Relaxed structures: Zn2Si2PAs3

In Zn2Si2PAs3, one P atom in 4 was replaced by S, Ge or Te. All runs used one cell of 32 atoms, in which the atoms and the lattice relaxed.

Zn2Si2PAs3 (C2), relaxed in r2SCAN+SOC (our DFT code):
{"group": "C2", "cell": {"a": 12.103, "b": 5.56, "c": 5.541, "beta": 116.89}, "sites": [["As", "2a", 0, 0.2729, 0], ["As", "4c", 0.2499, 0.7601, 0.2613], ["P", "2b", 0, 0.7401, 0.5], ["Si", "4c", 0.1232, 0.5141, 0.3786], ["Zn", "4c", 0.1212, 0.0002, 0.8622]]}

S substituting for P in Zn2Si2PAs3 (C2), 1 in 4, relaxed in r2SCAN (our DFT code):
32
Lattice="-2.566 5.5125 4.9536 -2.566 -5.5125 4.9536 12.2607 0 -0.0743" pbc="T T T"
Zn 10.504 -0.024 0.582
As 2.364 -1.291 1.332
Si 6.821 0.118 1.73
S 4.847 1.187 2.44
P -1.283 -1.441 2.477
Si 9.157 -2.673 2.983
Si 9.186 2.828 2.997
Si 2.874 0.118 3.15
As 7.331 -1.291 3.547
As 1.032 1.456 3.718
Zn 5.43 -2.698 4.185
Zn 5.409 2.773 4.231
Zn -0.81 -0.024 4.297
As -2.531 -4.007 4.929
As 3.558 -1.27 4.937
As 9.659 1.505 4.904
As 3.571 4.243 4.896
Zn 1.72 -2.739 5.602
Zn 7.836 0.003 5.561
Zn 1.699 2.815 5.648
As 6.097 -4.056 6.115
As -0.18 -1.363 6.249
As 5.938 1.407 6.174
Si -2.057 -2.684 6.836
Si 4.09 0.081 6.793
Si -2.029 2.839 6.85
P -3.849 -1.418 7.43
P 2.281 1.326 7.393
Si 0.473 0.081 7.993
As 4.743 -1.363 8.538
As -1.375 1.407 8.612
Zn -3.273 0.003 9.225

S substituting for P in Zn2Si2PAs3 (C2), 1 in 4, relaxed in PBEsol (our DFT code):
32
Lattice="-2.5552 5.4931 4.937 -2.5552 -5.4931 4.937 12.2212 0 -0.0677" pbc="T T T"
Zn 10.47 -0.029 0.587
As 2.364 -1.279 1.318
Si 6.798 0.121 1.723
S 4.833 1.189 2.435
P -1.278 -1.425 2.468
Si 9.127 -2.66 2.974
Si 9.159 2.818 2.993
Si 2.868 0.121 3.146
As 7.302 -1.279 3.551
As 1.183 -4.089 3.662
As 1.024 1.456 3.722
Zn 5.414 -2.687 4.167
Zn 5.387 2.755 4.206
Zn -0.804 -0.029 4.282
As -2.524 -4.003 4.908
As 3.552 -1.279 4.925
As 9.635 1.49 4.898
As 3.559 4.214 4.881
Zn 1.724 -2.738 5.6
Zn 7.817 0.004 5.556
Zn 1.697 2.806 5.639
As 6.087 -4.037 6.084
As 5.928 1.404 6.144
As -0.169 -1.36 6.218
Si -2.048 -2.675 6.813
Si 4.082 0.083 6.775
Si -2.016 2.834 6.833
P -3.833 -1.405 7.405
P 2.278 1.329 7.372
Si 0.474 0.083 7.968
As 4.725 -1.36 8.525
Zn -3.261 0.004 9.188

S substituting for P in Zn2Si2PAs3 (C2), 1 in 4, relaxed in r2SCAN+SOC (our DFT code):
32
Lattice="-2.566 5.5121 4.9536 -2.566 -5.5121 4.9536 12.2613 0 -0.0739" pbc="T T T"
Zn 10.505 -0.024 0.582
As 2.364 -1.291 1.332
Si 6.822 0.119 1.73
S 4.848 1.187 2.44
P -1.283 -1.441 2.477
Si 9.158 -2.673 2.983
Si 9.187 2.828 2.997
Si 2.873 0.119 3.15
As 7.331 -1.291 3.547
As 1.031 1.456 3.718
Zn 5.43 -2.697 4.186
Zn 5.409 2.773 4.231
Zn -0.81 -0.024 4.298
As -2.53 -4.007 4.928
As 3.558 -1.269 4.936
As 9.66 1.505 4.905
As 3.571 4.243 4.897
Zn 1.72 -2.74 5.602
Zn 7.836 0.003 5.562
Zn 1.699 2.815 5.648
As 6.098 -4.056 6.115
As -0.18 -1.363 6.249
As 5.939 1.407 6.174
Si -2.057 -2.684 6.836
Si 4.09 0.081 6.793
Si -2.029 2.839 6.85
P -3.849 -1.418 7.43
P 2.282 1.326 7.393
Si 0.473 0.081 7.993
As 4.743 -1.363 8.538
As -1.375 1.407 8.612
Zn -3.273 0.003 9.225

S substituting for P in Zn2Si2PAs3 (C2), 1 in 4, relaxed in HSE06 (VASP):
32
Lattice="-2.5715 5.5383 4.9677 -2.5715 -5.5383 4.9677 12.2667 0 -0.0849" pbc="T T T"
Zn 10.508 -0.021 0.573
As 2.357 -1.298 1.349
Si 6.815 0.117 1.724
S 4.848 1.172 2.441
P -1.286 -1.463 2.484
Si 9.161 -2.685 2.982
Si 9.191 2.842 2.997
Si 2.88 0.117 3.159
As 7.338 -1.298 3.534
As 1.037 1.462 3.709
Zn 5.431 -2.711 4.197
Zn 5.412 2.787 4.234
Zn -0.812 -0.021 4.31
As -2.536 -4.01 4.943
As 3.554 -1.264 4.95
As 9.66 1.529 4.908
As 3.57 4.275 4.901
Zn 1.712 -2.751 5.616
Zn 7.83 0.005 5.562
Zn 1.692 2.827 5.654
As 6.087 -4.076 6.142
As 5.926 1.416 6.198
As -0.196 -1.367 6.277
Si 4.083 0.081 6.807
Si -2.067 -2.696 6.854
Si -2.037 2.853 6.869
P 2.276 1.316 7.409
P -3.857 -1.438 7.452
Si 0.469 0.081 8.011
As 4.748 -1.367 8.541
As -1.374 1.416 8.62
Zn -3.278 0.005 9.256

Ge substituting for P in Zn2Si2PAs3 (C2), 1 in 4, relaxed in r2SCAN (our DFT code):
32
Lattice="-2.5221 5.5632 4.9247 -2.5221 -5.5632 4.9247 12.2455 0 0.0258" pbc="T T T"
Zn 10.473 0.014 0.707
As 2.369 -1.379 1.305
Si 6.74 0.08 1.896
P -1.261 -1.467 2.462
Ge 4.862 1.401 2.475
Si 9.194 -2.734 3.087
Si 2.984 0.08 3.055
Si 9.174 2.856 3.07
As 7.355 -1.379 3.645
As 1.198 -4.125 3.665
As 1.146 1.43 3.669
Zn -0.749 0.014 4.243
Zn 5.442 -2.783 4.256
Zn 5.472 2.882 4.306
As -2.468 -4.061 4.931
As 3.612 -1.272 4.924
As 9.67 1.502 4.944
As 3.59 4.291 4.952
Zn 1.729 -2.681 5.57
Zn 7.867 -0.029 5.616
Zn 1.759 2.78 5.619
As 6.055 -4.133 6.206
As -0.159 -1.306 6.225
As 6.004 1.438 6.21
Si -1.973 -2.707 6.806
Si 4.149 0.086 6.788
Si -1.993 2.829 6.788
P -3.783 -1.454 7.387
P 2.34 1.328 7.4
Si 0.531 0.086 8.012
As 4.838 -1.306 8.574
Zn -3.188 -0.029 9.184

Ge substituting for P in Zn2Si2PAs3 (C2), 1 in 4, relaxed in PBEsol (our DFT code):
32
Lattice="-2.5116 5.5376 4.9094 -2.5116 -5.5376 4.9094 12.2207 0 0.039" pbc="T T T"
Zn 10.459 0.01 0.721
As 2.372 -1.37 1.297
Si 6.725 0.087 1.897
P -1.256 -1.453 2.455
Ge 4.855 1.419 2.474
Si 9.18 -2.725 3.093
Si 2.984 0.087 3.051
Si 9.157 2.842 3.067
As 1.194 -4.106 3.665
As 7.338 -1.37 3.651
As 1.14 1.424 3.678
Zn 5.436 -2.77 4.245
Zn -0.75 0.01 4.227
Zn 5.468 2.868 4.308
As -2.451 -4.056 4.92
As 3.61 -1.277 4.91
As 9.648 1.482 4.938
As 3.587 4.26 4.947
Zn 1.729 -2.67 5.55
Zn 7.854 -0.035 5.614
Zn 1.762 2.768 5.613
As 6.057 -4.114 6.18
As -0.148 -1.297 6.198
As 6.004 1.432 6.193
Si -1.96 -2.696 6.79
Si 4.146 0.085 6.774
Si -1.982 2.813 6.764
P -3.767 -1.438 7.364
P 2.343 1.331 7.384
Si 0.54 0.085 7.993
As 4.834 -1.297 8.569
Zn -3.168 -0.035 9.153

Ge substituting for P in Zn2Si2PAs3 (C2), 1 in 4, relaxed in r2SCAN+SOC (our DFT code):
32
Lattice="-2.5208 5.5618 4.9291 -2.5208 -5.5618 4.9291 12.2347 0 0.0235" pbc="T T T"
Zn 10.462 0.011 0.705
As 2.368 -1.375 1.307
Si 6.73 0.081 1.893
P -1.26 -1.466 2.465
Ge 4.857 1.405 2.476
Si 9.184 -2.733 3.091
Si 2.984 0.081 3.059
Si 9.165 2.855 3.069
As 7.346 -1.375 3.646
As 1.196 -4.123 3.663
As 1.145 1.431 3.673
Zn -0.748 0.011 4.247
Zn 5.436 -2.78 4.259
Zn 5.466 2.873 4.309
As -2.468 -4.06 4.938
As 3.604 -1.272 4.927
As 9.661 1.502 4.944
As 3.589 4.29 4.954
Zn 1.728 -2.689 5.572
Zn 7.859 -0.028 5.619
Zn 1.757 2.781 5.623
As 6.048 -4.131 6.209
As -0.158 -1.307 6.229
As 5.997 1.439 6.218
Si -1.972 -2.707 6.812
Si 4.143 0.084 6.794
Si -1.991 2.829 6.791
P -3.781 -1.451 7.394
P 2.336 1.329 7.405
Si 0.53 0.084 8.017
As 4.831 -1.307 8.582
Zn -3.187 -0.028 9.192

Ge substituting for P in Zn2Si2PAs3 (C2), 1 in 4, relaxed in HSE06 (VASP):
32
Lattice="-2.531 5.5914 4.9411 -2.531 -5.5914 4.9411 12.248 0 0.0051" pbc="T T T"
Zn 10.477 0.014 0.688
As 2.356 -1.393 1.318
As 8.572 1.434 1.287
Si 6.745 0.07 1.891
P -1.265 -1.492 2.471
Ge 4.859 1.379 2.473
Si 9.195 -2.751 3.072
Si 2.972 0.07 3.055
Si 9.175 2.868 3.062
As 7.361 -1.393 3.629
As 1.199 -4.145 3.671
As 1.145 1.434 3.66
Zn 5.438 -2.798 4.263
Zn -0.759 0.014 4.258
Zn 5.471 2.92 4.304
As -2.476 -4.066 4.943
As 3.606 -1.26 4.931
As 9.662 1.526 4.944
As 3.58 4.331 4.956
Zn 1.715 -2.671 5.583
Zn 7.859 -0.032 5.612
Zn 1.748 2.793 5.625
As 5.987 1.446 6.217
As -0.187 -1.306 6.259
Si -1.988 -2.724 6.825
Si 4.138 0.09 6.796
Si -2.009 2.84 6.815
P -3.796 -1.48 7.412
P 2.328 1.319 7.414
Si 0.518 0.09 8.033
As 4.842 -1.306 8.569
Zn -3.203 -0.032 9.217

Te substituting for P in Zn2Si2PAs3 (C2), 1 in 4, relaxed in r2SCAN (our DFT code):
32
Lattice="-2.5548 5.5877 4.9928 -2.5548 -5.5877 4.9928 12.2615 0 -0.0463" pbc="T T T"
Zn 10.513 0.002 0.652
As 2.35 -1.386 1.293
Si 6.906 -0.025 1.789
P -1.277 -1.473 2.496
Te 4.853 1.387 2.473
Si 9.174 2.869 3.044
Si 9.205 -2.748 3.092
Si 2.801 -0.025 3.158
As 7.356 -1.386 3.654
As 1.079 1.463 3.734
Zn 5.427 -2.792 4.24
Zn -0.806 0.002 4.294
Zn 5.524 2.982 4.503
As 9.645 1.512 4.924
As -2.494 -4.075 5.016
As 3.6 -1.281 4.981
As 3.551 4.307 4.958
Zn 1.628 -2.605 5.436
Zn 7.857 -0.024 5.639
Zn 1.725 2.796 5.699
As 6.073 -4.124 6.205
As -0.217 -1.303 6.294
As 5.992 1.428 6.299
Si -2.053 2.839 6.848
Si -2.023 -2.719 6.895
Si 4.107 0.099 6.863
P -3.832 -1.465 7.489
P 2.299 1.34 7.466
Si 0.49 0.099 8.069
As 4.814 -1.303 8.638
As -1.395 1.428 8.633
Zn -3.26 -0.024 9.293

Te substituting for P in Zn2Si2PAs3 (C2), 1 in 4, relaxed in PBEsol (our DFT code):
32
Lattice="-2.5365 5.571 4.978 -2.5365 -5.571 4.978 12.2228 0 -0.021" pbc="T T T"
Zn 10.478 -0.001 0.68
As 2.351 -1.379 1.279
Si 6.881 -0.029 1.799
P -1.268 -1.455 2.489
Te 4.843 1.403 2.478
Si 9.184 -2.738 3.105
Si 9.153 2.86 3.059
Si 2.805 -0.029 3.158
As 7.335 -1.379 3.677
As 1.081 1.462 3.737
Zn 5.419 -2.791 4.24
Zn -0.792 -0.001 4.277
Zn 5.515 2.974 4.506
As 9.628 1.496 4.935
As -2.478 -4.075 5
As 3.608 -1.29 4.98
As 3.542 4.281 4.955
Zn 1.635 -2.597 5.429
Zn 7.847 -0.028 5.651
Zn 1.731 2.78 5.694
As 6.069 -4.109 6.198
As -0.204 -1.291 6.269
As 5.994 1.425 6.29
Si -2.034 2.833 6.83
Si -2.003 -2.711 6.876
Si 4.11 0.097 6.856
P -3.805 -1.449 7.467
P 2.307 1.345 7.456
Si 0.504 0.097 8.056
As 4.818 -1.291 8.644
As -1.381 1.425 8.623
Zn -3.234 -0.028 9.262

Te substituting for P in Zn2Si2PAs3 (C2), 1 in 4, relaxed in r2SCAN+SOC (our DFT code):
32
Lattice="-2.5578 5.589 4.9889 -2.5578 -5.589 4.9889 12.2653 0 -0.0516" pbc="T T T"
Zn 10.518 0.002 0.645
As 2.35 -1.389 1.293
Si 6.91 -0.022 1.783
P -1.279 -1.474 2.494
Te 4.854 1.385 2.469
Si 9.176 2.869 3.035
Si 9.207 -2.75 3.083
Si 2.797 -0.022 3.154
As 7.357 -1.389 3.645
As 1.074 1.463 3.734
Zn 5.426 -2.791 4.232
Zn -0.811 0.002 4.293
Zn 5.524 2.984 4.494
As 9.644 1.511 4.914
As -2.494 -4.078 5.012
As 3.598 -1.282 4.974
As 3.552 4.307 4.952
Zn 1.626 -2.605 5.432
Zn 7.855 -0.024 5.629
Zn 1.724 2.798 5.694
As 6.076 -4.126 6.192
As -0.22 -1.304 6.292
As 5.992 1.428 6.287
Si -2.058 2.839 6.843
Si -2.027 -2.72 6.891
Si 4.105 0.103 6.852
P -3.837 -1.466 7.483
P 2.296 1.34 7.458
Si 0.487 0.103 8.063
As 4.812 -1.304 8.624
As -1.4 1.428 8.628
Zn -3.263 -0.024 9.286

Te substituting for P in Zn2Si2PAs3 (C2), 1 in 4, relaxed in HSE06 (our DFT code):
32
Lattice="-2.5649 5.6051 5.0092 -2.5649 -5.6051 5.0092 12.2861 0 -0.0587" pbc="T T T"
Zn 10.536 -0.001 0.643
As 2.344 -1.385 1.312
Si 6.921 -0.022 1.778
P -1.282 -1.496 2.505
Te 4.861 1.37 2.475
Si 9.194 2.881 3.047
Si 9.219 -2.755 3.086
Si 2.8 -0.022 3.173
As 7.377 -1.385 3.639
As 1.08 1.469 3.729
Zn 5.433 -2.792 4.249
Zn -0.815 -0.001 4.308
Zn 5.534 2.99 4.506
As 9.658 1.531 4.934
As -2.502 -4.074 5.026
As 3.597 -1.273 4.996
As 3.559 4.332 4.964
Zn 1.623 -2.616 5.454
Zn 7.864 -0.024 5.647
Zn 1.723 2.813 5.711
As 6.076 -4.136 6.231
As -0.232 -1.309 6.325
As 5.985 1.429 6.322
Si -2.038 -2.724 6.913
Si 4.105 0.094 6.877
Si -2.063 2.85 6.874
P -3.847 -1.482 7.514
P 2.296 1.331 7.485
Si 0.486 0.094 8.092
As 4.823 -1.309 8.644
As -1.393 1.429 8.647
Zn -3.273 -0.024 9.322
